Relaxed structures: Nb5Cu

Films of Nb5Cu with (110) faces were cut to different thicknesses. Each has the bulk's composition, and bare surfaces. The in-plane lattice was held at the bulk's, and all atoms relaxed.

The (110) surface of Nb5Cu (P4/mmm), 4.7 Å film, relaxed in r2SCAN:
12
Lattice="9.1825 0 0 0 4.7091 0 0 0 15.3353" pbc="T T F"
Cu 4.591 0 6.409
Nb 1.595 0 6.536
Nb 7.588 0 6.536
Nb 0 2.355 6.58
Nb 3.121 2.355 6.723
Nb 6.061 2.355 6.723
Nb 3.121 0 8.613
Nb 6.061 0 8.613
Nb 0 0 8.755
Nb 1.595 2.355 8.799
Nb 7.588 2.355 8.799
Cu 4.591 2.355 8.926

The (110) surface of Nb5Cu (P4/mmm), 4.7 Å film, relaxed in PBEsol:
12
Lattice="9.101 0 0 0 4.6706 0 0 0 15.3353" pbc="T T F"
Cu 4.55 0 6.409
Nb 1.59 0 6.548
Nb 7.511 0 6.548
Nb 0 2.335 6.602
Nb 3.111 2.335 6.709
Nb 5.99 2.335 6.709
Nb 3.111 0 8.626
Nb 5.99 0 8.626
Nb 0 0 8.733
Nb 1.59 2.335 8.788
Nb 7.511 2.335 8.788
Cu 4.55 2.335 8.927

The (110) surface of Nb5Cu (P4/mmm), 7.0 Å film, relaxed in r2SCAN:
18
Lattice="9.1825 0 0 0 4.7091 0 0 0 17.6706" pbc="T T F"
Nb 1.616 0 6.531
Cu 4.591 0 6.537
Nb 7.566 0 6.531
Nb 0 2.355 6.572
Nb 3.111 2.355 6.554
Nb 6.071 2.355 6.554
Nb 0 0 8.835
Nb 3.171 0 8.835
Nb 6.011 0 8.835
Nb 1.643 2.355 8.835
Cu 4.591 2.355 8.835
Nb 7.539 2.355 8.835
Nb 1.616 0 11.139
Cu 4.591 0 11.133
Nb 7.566 0 11.139
Nb 0 2.355 11.098
Nb 3.111 2.355 11.117
Nb 6.071 2.355 11.117

The (110) surface of Nb5Cu (P4/mmm), 7.0 Å film, relaxed in PBEsol:
18
Lattice="9.101 0 0 0 4.6706 0 0 0 17.6706" pbc="T T F"
Nb 1.6 0 6.545
Cu 4.55 0 6.543
Nb 7.501 0 6.545
Nb 0 2.335 6.592
Nb 3.079 2.335 6.572
Nb 6.022 2.335 6.572
Nb 0 0 8.835
Nb 3.145 0 8.835
Nb 5.956 0 8.835
Nb 1.629 2.335 8.835
Cu 4.55 2.335 8.835
Nb 7.472 2.335 8.835
Nb 1.6 0 11.125
Cu 4.55 0 11.128
Nb 7.501 0 11.125
Nb 0 2.335 11.079
Nb 3.079 2.335 11.099
Nb 6.022 2.335 11.099
